Relaxed structures: SnBiSbTe4

In a sheet of SnBiSbTe4, every Sb atom was replaced by Sc, In or Au. Each began in the structure of SnBiSbTe4, and the atoms and the in-plane lattice relaxed within its symmetry.

A sheet of SnBiScTe4, relaxed in PBE (VASP):
7
Lattice="4.3622 0 0 -2.1811 3.7778 0 0 0 24.2193" pbc="T T F"
Te 0 0 6.743
Sc 2.181 1.259 8.147
Te 0 2.519 9.988
Sn 0 0 11.976
Te 2.181 1.259 13.863
Bi 0 2.519 15.978
Te 0 0 17.713

A sheet of SnBiAuTe4, unstable to distortion according to a learned potential, relaxed in PBE (VASP):
7
Lattice="4.3402 0 0 -2.1701 3.7587 0 0 0 24.3443" pbc="T T F"
Te 0 0 7.085
Au 2.17 1.253 8.214
Te 0 2.506 10.101
Sn 0 0 11.878
Te 2.17 1.253 13.847
Bi 0 2.506 15.975
Te 0 0 17.745
